Relaxed structures: RbMnCl2Br

One point defect at a time was put into RbMnCl2Br: Cl vacancy; Br vacancy. The perfect cell has 30 atoms. Its lattice was held, and the atoms relaxed.

RbMnCl2Br (I4/mcm), spin-polarized, relaxed in PBEsol:
{"group": "I4/mcm", "cell": {"a": 6.939, "c": 10.641}, "sites": [["Br", "4a", 0, 0, 0.25], ["Cl", "8h", 0.2155, 0.2845, 0], ["Mn", "4c", 0, 0, 0], ["Rb", "4b", 0, 0.5, 0.25]]}

A neutral Cl vacancy in RbMnCl2Br (I4/mcm), 30-atom cell, spin-polarized, relaxed in PBEsol:
29
Lattice="0 6.9385 0 6.9385 0 0 -3.4693 3.4693 -15.9611" pbc="T T T"
Br 3.553 3.315 -13.439
Br -0.107 7.022 -13.39
Rb 0.026 3.508 -13.129
Rb 3.425 6.86 -12.965
Cl -1.758 5.178 -10.669
Cl 1.706 5.159 -10.718
Cl 1.727 8.642 -10.663
Mn 3.459 3.434 -10.624
Mn -0.022 6.922 -10.647
Cl -1.744 8.658 -10.628
Rb -0.015 3.445 -7.981
Br 3.453 3.445 -7.973
Br -0.016 6.914 -7.988
Rb 3.454 6.915 -7.98
Cl 1.712 1.709 -5.292
Mn 3.447 3.452 -5.314
Cl 1.725 5.189 -5.333
Cl 5.197 5.173 -5.298
Mn -0.01 6.903 -5.338
Cl 5.175 1.69 -5.243
Rb -0.044 3.391 -2.996
Rb 3.496 6.978 -2.832
Br 3.362 3.553 -2.571
Br 0.084 6.785 -2.522
Mn 6.741 0.222 0
Cl 2.137 1.435 0
Cl 5.835 2.388 0
Mn 3.687 3.334 0
Cl 4.736 5.654 0

A neutral Br vacancy in RbMnCl2Br (I4/mcm), 30-atom cell, spin-polarized, relaxed in PBEsol:
{"group": "I422", "cell": {"a": 6.939, "c": 31.922}, "sites": [["Br", "2a", 0, 0, 0], ["Br", "4e", 0, 0, 0.1637], ["Br", "4e", 0, 0, 0.3313], ["Cl", "8j", 0.2106, 0.2894, 0.25], ["Cl", "16k", 0.2298, 0.2588, 0.5774], ["Mn", "4e", 0, 0, 0.0815], ["Mn", "4e", 0, 0, 0.2477], ["Mn", "4e", 0, 0, 0.4097], ["Rb", "4c", 0, 0.5, 0], ["Rb", "8f", 0, 0.5, 0.1651]]}
